Crystal record: Pb2Sn2TeSSe2 (Pm)

This crystal was built from PbSnSSe (P21/m; itself made from PbS by substitution) by replacing 50% of the S by Te in an ordered pattern.

Method
r2SCAN: meta-GGA DFT (our DFT code), gave the structure
HSE06: hybrid DFT (our DFT code), relaxed for itself
PBEsol: plane-wave DFT (our DFT code), relaxed for itself

Computing times, on virtual CPUs of a shared Intel Xeon server
Method | k-points | One run
r2SCAN (our DFT code) | 4×6×4 | 2.5 min on 2 CPUs
PBEsol (our DFT code) | 4×6×4 | 2.4 min on 1 CPU
LAK (VASP) | 4×6×4 | not given
mBEEF (VASP) | 4×6×4 | not given
HSE06 (our DFT code) | 2×4×2 | 5.8 min on 1 CPU
HISS (our DFT code) | 2×4×2 | 6.2 min on 1 CPU
One run is the wall time to compute the 8-atom cell from scratch, at fixed geometry with those k-points, plus any analysis of its bands, orbitals and charges, which differs between methods. Semilocal runs correct the energies, forces and stresses of HSE06 (our DFT code) and HISS (our DFT code) for a coarse k-mesh, and a single run's time leaves them out.

Spin-orbit coupling is left out of the properties listed below, though the crystal holds Pb and Te. The formation energy's elemental references include the S8 molecule. The HSE06 k-mesh is coarse, which can put its gap about 0.05 eV off.

Structure
data_Pb2Sn2TeSSe2
_symmetry_space_group_name_H-M 'Pm'
_symmetry_Int_Tables_number 6
_cell_length_a 7.498
_cell_length_b 4.336
_cell_length_c 7.789
_cell_angle_alpha 90
_cell_angle_beta 108.97
_cell_angle_gamma 90
loop_
_atom_site_label
_atom_site_fract_x
_atom_site_fract_y
_atom_site_fract_z
Te1 0.2576 0.5 0.5107
S1 0.7551 0 0.535
Se1 0.2614 0 0.028
Se2 0.7411 0.5 0.0059
Sn1 0.528 0 0.7353
Sn2 0.4891 0.5 0.2208
Pb1 0.9758 0.5 0.7333
Pb2 0.992 0 0.231

Properties
Property | r2SCAN | HSE06 | PBEsol
Band gap (eV) | 0.26 | 0.29 | n/a
Formation energy (eV/atom) | −0.487 | −0.438 | −0.432
Volume per atom (Å³) | 29.94 | 29.83 | 28.15
Bulk modulus (GPa) | n/a | n/a | 39
Shear modulus (GPa) | n/a | n/a | 21
Debye temperature from elasticity (K) | n/a | n/a | 187

The r2SCAN gap is so narrow that the bands may be crossed or inverted.

Stability
The polar vibrations of monochalcogenides of Ge, Sn or Pb are sensitive to the pseudopotential, the basis and, with a narrow gap or none, the k-mesh. Under one functional, two programs can differ on them by tens of cm⁻¹, and even on whether the cell is stable, so a difference between methods needn't come from the functional. At 0 K, r2SCAN finds no imaginary vibration at the zone centre. Its r2SCAN energy of mixing from PbSnSSe and PbSnTeSe in the P21/m structure is +13 meV/atom.